TaNb2CN2 (Immm)

The starting structure is that of NbN (Fm-3m), with 1/3 of the N replaced by C and 1/3 of the Nb replaced by Ta in one ordered arrangement.

VASP relaxed the cell in PBE, with PBE PAW potentials (C, N, Nb_sv, Ta_pv), a 520 eV cutoff, Gaussian smearing of 0.1 eV. A copy was also relaxed with the machine-learned potential PET-OMAD-S.

Computing times, on virtual CPUs of a shared server
Method | k-points | One run
PBE (VASP) | 11×11×11 | 4.6 min on 2 CPUs
r2SCAN+rVV10 (VASP) | 11×11×11 | 11 min on 2 CPUs
PET-OMAD-S | n/a | under 1 s on 1 CPU
One run is the wall time to compute the 6-atom cell from scratch, at fixed geometry with those k-points, plus any analysis of its bands, orbitals and charges, which differs between methods.

The density of states is a broadened average over interpolated bands, and can be 20% or more from the value at the Fermi level itself. The formation energy's elemental references include diamond-cubic C.

The crystal is orthorhombic (Immm). Its primitive cell in POSCAR format:
TaNb2CN2
1.0
-3.1384 0 0
0 4.4387 0
1.5692 -2.2194 -4.7285
C N Nb Ta
1 2 2 1
Direct
0 0 0
0.3346 0.3346 0.6691
0.6654 0.6654 0.3309
0.3407 0.8407 0.6813
0.6593 0.1593 0.3187
0 0.5 0

At 0 K, PET-OMAD-S finds it unstable, with imaginary vibration in a supercell of 48 atoms (down to 30i cm⁻¹).

Method | Formation energy (eV/atom) | Bulk modulus (GPa) | Density of states within 0.4 eV of E_F (states/eV per atom)
PBE | −0.875 | n/a | 0.44
PET-OMAD-S | −1.032 | 292 | n/a